Relaxed structures: Ba4HgCdSn2

In Ba4HgCdSn2, every Hg atom was replaced by Mg, Zn or Tl. Each began in the structure of Ba4HgCdSn2, and the atoms and the lattice relaxed within its symmetry.

Ba4TlCdSn2 (R-3m), held on the lattice of Ba4HgCdSn2, relaxed in PBE:
{"group": "R-3m", "cell": {"a": 6.001, "c": 29.411}, "sites": [["Ba", "6c", 0, 0, 0.1237], ["Ba", "6c", 0, 0, 0.3739], ["Cd", "3a", 0, 0, 0], ["Sn", "6c", 0, 0, 0.2496], ["Tl", "3b", 0, 0, 0.5]]}
